Relaxed structures: Fe3CoB4

In Fe3CoB4, every Fe atom was replaced by Mn, Ni, Pd or Pt. Each began in the structure of Fe3CoB4, and the atoms and the lattice relaxed within its symmetry.

Pd3CoB4 (Pm), held on the lattice of Fe3CoB4, relaxed in PBEsol (VASP):
{"group": "Pm", "cell": {"a": 3.933, "b": 2.964, "c": 5.275, "beta": 90.39}, "sites": [["B", "1a", 0.0919, 0, 0.0191], ["B", "1a", 0.3925, 0, 0.5427], ["B", "1b", 0.638, 0.5, 0.4844], ["B", "1b", 0.8853, 0.5, 0.9444], ["Co", "1a", 0.8796, 0, 0.6758], ["Pd", "1a", 0.6133, 0, 0.1808], ["Pd", "1b", 0.1174, 0.5, 0.331], ["Pd", "1b", 0.3821, 0.5, 0.8218]]}
